Relaxed structures: In3Ga2P4As

In In3Ga2P4As, every P atom was replaced by N or Sb. Each began in the structure of In3Ga2P4As, and the atoms and the lattice relaxed within its symmetry.

In3Ga2P4As (R3m), relaxed in PBE (VASP):
{"group": "R3m", "cell": {"a": 4.121, "c": 50.569}, "sites": [["As", "3a", 0, 0, 0.3499], ["Ga", "3a", 0, 0, 0.0006], ["Ga", "3a", 0, 0, 0.3991], ["In", "3a", 0, 0, 0.2], ["In", "3a", 0, 0, 0.6022], ["In", "3a", 0, 0, 0.7977], ["P", "3a", 0, 0, 0.1491], ["P", "3a", 0, 0, 0.5513], ["P", "3a", 0, 0, 0.7466], ["P", "3a", 0, 0, 0.9535]]}

In3Ga2P4As (R3m), relaxed in LDA (SIESTA):
{"group": "R3m", "cell": {"a": 4.05, "c": 49.723}, "sites": [["As", "3a", 0, 0, 0.6501], ["Ga", "3a", 0, 0, 0.6009], ["Ga", "3a", 0, 0, 0.9993], ["In", "3a", 0, 0, 0.2024], ["In", "3a", 0, 0, 0.3978], ["In", "3a", 0, 0, 0.8001], ["P", "3a", 0, 0, 0.0464], ["P", "3a", 0, 0, 0.2535], ["P", "3a", 0, 0, 0.4486], ["P", "3a", 0, 0, 0.8509]]}

In3Ga2N4As (R3m), relaxed in LDA (SIESTA):
{"group": "R3m", "cell": {"a": 3.518, "c": 44.112}, "sites": [["As", "3a", 0, 0, 0.3512], ["Ga", "3a", 0, 0, 0.4073], ["Ga", "3a", 0, 0, 0.9914], ["In", "3a", 0, 0, 0.1998], ["In", "3a", 0, 0, 0.5981], ["In", "3a", 0, 0, 0.8015], ["N", "3a", 0, 0, 0.151], ["N", "3a", 0, 0, 0.5497], ["N", "3a", 0, 0, 0.7518], ["N", "3a", 0, 0, 0.9482]]}

In3Ga2Sb4As (R3m), relaxed in PBE (VASP):
{"group": "R3m", "cell": {"a": 4.518, "c": 55.438}, "sites": [["As", "3a", 0, 0, 0.3503], ["Ga", "3a", 0, 0, 0.0048], ["Ga", "3a", 0, 0, 0.3954], ["In", "3a", 0, 0, 0.1997], ["In", "3a", 0, 0, 0.6037], ["In", "3a", 0, 0, 0.7956], ["Sb", "3a", 0, 0, 0.1482], ["Sb", "3a", 0, 0, 0.5522], ["Sb", "3a", 0, 0, 0.7441], ["Sb", "3a", 0, 0, 0.956]]}

In3Ga2Sb4As (R3m), relaxed in LDA (SIESTA):
{"group": "R3m", "cell": {"a": 4.416, "c": 54.233}, "sites": [["As", "3a", 0, 0, 0.3501], ["Ga", "3a", 0, 0, 0.0049], ["Ga", "3a", 0, 0, 0.3955], ["In", "3a", 0, 0, 0.1996], ["In", "3a", 0, 0, 0.6037], ["In", "3a", 0, 0, 0.7956], ["Sb", "3a", 0, 0, 0.1483], ["Sb", "3a", 0, 0, 0.5522], ["Sb", "3a", 0, 0, 0.744], ["Sb", "3a", 0, 0, 0.9561]]}
